Monoclinic Zn4SiS6 from first principles

This crystal was modelled from Cd4SiS6 (Cc) by replacing Cd by Zn.

How was it computed?
GPAW relaxed the cell in PBEsol, with GPAW's PBE PAW data sets, plane waves to 550 eV, Gaussian smearing of 0.02 eV. That geometry also served for the hybrid HSE06@PBE (GPAW). A copy was also relaxed with the machine-learned potential SevenNet-l3i5.

Computing times, on virtual CPUs of a shared server
Method | k-points | One run
PBEsol (GPAW) | 3×3×2 | 8.1 min on 4 CPUs
mBJ (VASP) | 3×3×2 | not given
HSE06@PBE (GPAW) | 2×2×1 | 2.6 min on 4 CPUs
SevenNet-l3i5 | n/a | under 1 s on 1 CPU
One run is the wall time to compute the 22-atom cell from scratch, at fixed geometry with those k-points, plus any analysis of its bands, orbitals and charges, which differs between methods.

The formation energy's elemental references include the S8 molecule.

Where are the atoms?
The crystal is monoclinic, Cc (No. 9), with a = 11.573 Å, b = 6.706 Å, c = 11.551 Å, β = 109.5°. Its sites are Si 4a (0.2463, 0.268, 0.4363); S 4a (0.1791, 0.527, 0.4933), 4a (0.4385, 0.257, 0.4968), 4a (0.3683, 0.726, 0.3073), 4a (0.1743, 0.242, 0.2443), 4a (0.1915, 0.011, 0.5097), 4a (0.4941, 0.246, 0.1847); Zn 4a (0.4763, 0.105, 0.6903), 4a (0.3213, 0.428, 0.1931), 4a (0.1815, 0.214, 0.8488), 4a (0.4932, 0.600, 0.4991).

What does the calculation predict?
Property | PBEsol | HSE06@PBE | SevenNet-l3i5
Band gap (eV) | 1.58 | 2.73 | n/a
Formation energy (eV/atom) | −0.720 | n/a | −0.705
Volume per atom (Å³) | 19.21 | n/a | 20.27
Bulk modulus (GPa) | n/a | n/a | 46

In PBEsol the gap is direct; the valence edge is mainly S p; the conduction edge is mainly Zn s and S s.

What is known of its stability?
At 0 K, SevenNet-l3i5 finds no imaginary vibration at the zone centre.